Relaxed structures: CuGaS2

In CuGaS2, one S atom in 16 was replaced by Ge or Bi. All runs used one cell of 32 atoms, in which the atoms and the lattice relaxed.

Ge substituting for S in CuGaS2 (I-42d), 1 in 16, spin-polarized, relaxed in r2SCAN:
32
Lattice="-5.3167 -5.3237 0.0464 -5.3167 5.3237 0.0464 5.4084 0 -10.6774" pbc="T T T"
Ga -2.512 -2.587 -10.582
Cu 0.096 5.304 -10.604
Cu 0.161 0.212 -10.506
S -1.281 -4.061 -9.275
S 1.364 -1.357 -9.348
S -3.973 -1.387 -9.199
S -1.319 1.362 -9.227
Cu 0.072 -2.714 -8.007
Ga 2.719 -0.04 -7.992
Ga -2.635 -0.043 -7.939
Cu 0.034 2.64 -7.897
S -1.237 -1.366 -6.681
S 1.386 1.274 -6.656
S -3.93 1.308 -6.61
S -1.307 3.958 -6.585
Cu -2.578 -2.684 -5.369
Ga -5.226 -0.043 -5.28
Ga 0.054 -0.04 -5.32
Cu -2.616 2.61 -5.259
S -3.887 -1.387 -4.02
S -1.263 1.263 -3.991
S -6.541 1.362 -3.992
S -3.907 3.966 -3.917
Cu -2.64 -0.02 -2.661
Cu -8.022 0.212 -2.713
Ga -5.349 -2.587 -2.637
Ga -5.267 2.654 -2.576
S -4.02 -4.012 -1.294
S -1.318 -1.362 -1.317
Ge -6.634 -1.076 -1.271
S -3.932 1.312 -1.294
Ga -2.685 -2.67 -0.013

Ge substituting for S in CuGaS2 (I-42d), 1 in 16, spin-polarized, relaxed in PBEsol:
32
Lattice="-5.2789 -5.2812 0.0437 -5.2789 5.2812 0.0437 5.3648 0 -10.6501" pbc="T T T"
Ga -2.494 -2.559 -10.566
Cu 0.091 5.256 -10.58
Cu 0.177 0.221 -10.46
S -1.253 -4.031 -9.26
S 1.327 -1.352 -9.322
S -3.974 -1.38 -9.184
S -1.294 1.355 -9.206
Cu 0.067 -2.699 -7.99
Ga 2.698 -0.043 -7.972
Ga -2.621 -0.047 -7.924
Cu 0.03 2.618 -7.875
S -1.23 -1.381 -6.672
S -3.905 1.319 -6.596
S 1.373 1.285 -6.64
S -1.302 3.9 -6.564
Cu -2.562 -2.663 -5.361
Ga -5.19 -0.047 -5.268
Ga 0.048 -0.043 -5.308
Cu -2.599 2.582 -5.246
S -3.837 -1.38 -4.009
S -1.279 1.251 -3.976
S -6.517 1.355 -3.987
S -3.859 3.93 -3.914
Cu -2.623 -0.025 -2.656
Cu -7.988 0.221 -2.732
Ga -5.317 -2.559 -2.627
Ga -5.229 2.633 -2.569
S -3.998 -4.004 -1.293
S -1.309 -1.325 -1.315
Ge -6.588 -1.017 -1.271
S -3.899 1.277 -1.293
Ga -2.668 -2.648 -0.017

Bi substituting for S in CuGaS2 (I-42d), 1 in 16, spin-polarized, relaxed in r2SCAN:
32
Lattice="-5.3779 -5.3641 0.0257 -5.3779 5.3641 0.0257 5.429 0 -10.6693" pbc="T T T"
Cu 0.048 5.336 -10.623
Ga -2.646 -2.7 -10.531
Cu 0.282 0.303 -10.328
S -1.327 -4.12 -9.26
S 1.402 -1.373 -9.288
S -4.074 -1.39 -9.212
S -1.373 1.401 -9.217
Cu 0.042 -2.751 -8.015
Ga -2.704 -0.038 -7.971
Ga 2.757 -0.068 -7.937
Cu 0.012 2.659 -7.885
S -1.303 -1.382 -6.739
S 1.376 1.269 -6.659
S -4.002 1.313 -6.633
S -1.322 3.982 -6.552
Cu -2.637 -2.706 -5.406
Ga -0.004 -0.068 -5.381
Ga -5.299 -0.038 -5.295
Cu -2.667 2.613 -5.276
S -3.929 -1.39 -4.053
S -1.298 1.244 -4.032
S -6.63 1.401 -4.049
S -4.028 3.991 -4.004
Cu -8.285 0.303 -2.938
Ga -5.357 -2.7 -2.735
Cu -2.674 -0.028 -2.669
Ga -5.345 2.683 -2.607
S -4.068 -4.029 -1.305
S -1.338 -1.368 -1.324
Bi -6.716 -1.004 -1.298
S -3.986 1.335 -1.317
Ga -2.709 -2.681 -0.015

Bi substituting for S in CuGaS2 (I-42d), 1 in 16, spin-polarized, relaxed in PBEsol (doubtful):
32
Lattice="-5.3159 -5.3075 0.0179 -5.3159 5.3075 0.0179 5.3509 0 -10.6937" pbc="T T T"
Cu 0.037 5.279 -10.662
Ga -2.626 -2.683 -10.543
Cu 0.265 0.285 -10.378
S -1.29 -4.087 -9.285
S -4.064 -1.369 -9.251
S 1.355 -1.355 -9.304
S -1.332 1.4 -9.246
Cu 0.037 -2.725 -8.042
Ga -2.678 -0.029 -8.009
Ga 2.717 -0.073 -7.946
Cu 0.002 2.645 -7.898
S -1.298 -1.39 -6.777
S -3.965 1.325 -6.659
S 1.351 1.287 -6.677
S -1.316 3.918 -6.559
Cu -2.617 -2.662 -5.438
Ga -0.015 -0.073 -5.408
Ga -5.252 -0.029 -5.309
Cu -2.651 2.583 -5.294
S -3.866 -1.369 -4.067
S -1.324 1.221 -4.051
S -6.598 1.4 -4.072
S -3.969 3.952 -4.032
Cu -8.195 0.285 -2.94
Ga -5.304 -2.683 -2.775
Cu -2.651 -0.029 -2.673
Ga -5.292 2.659 -2.628
S -4.021 -4.013 -1.315
S -1.325 -1.322 -1.33
Bi -6.64 -0.993 -1.312
S -3.944 1.294 -1.327
Ga -2.674 -2.649 -0.014

Bi substituting for S in CuGaS2 (I-42d), 1 in 16, spin-polarized, relaxed in HSE06:
32
Lattice="-5.4247 -5.4093 0.0314 -5.4247 5.4093 0.0314 5.4874 0 -10.6908" pbc="T T T"
Ga -2.663 -2.718 -10.55
Cu 0.062 5.384 -10.638
Cu 0.297 0.315 -10.327
S -1.363 -4.152 -9.276
S 1.448 -1.389 -9.312
S -4.072 -1.404 -9.219
S -1.407 1.403 -9.23
Cu 0.045 -2.774 -8.029
Ga 2.783 -0.069 -7.957
Ga -2.72 -0.041 -7.975
Cu 0.021 2.682 -7.896
S -1.306 -1.367 -6.741
S 1.395 1.247 -6.67
S -4.029 1.295 -6.639
S -1.328 4.043 -6.567
Cu -2.655 -2.728 -5.412
Ga 0.007 -0.069 -5.383
Ga -5.339 -0.041 -5.302
Cu -2.679 2.635 -5.279
S -3.986 -1.404 -4.059
S -1.271 1.258 -4.033
S -6.652 1.403 -4.047
S -4.082 4.021 -3.996
Cu -8.355 0.315 -2.95
Ga -5.396 -2.718 -2.727
Cu -2.696 -0.025 -2.671
Ga -5.394 2.702 -2.604
S -4.091 -4.038 -1.306
S -1.348 -1.41 -1.325
Bi -6.773 -1.022 -1.293
S -4.03 1.372 -1.312
Ga -2.727 -2.707 -0.014
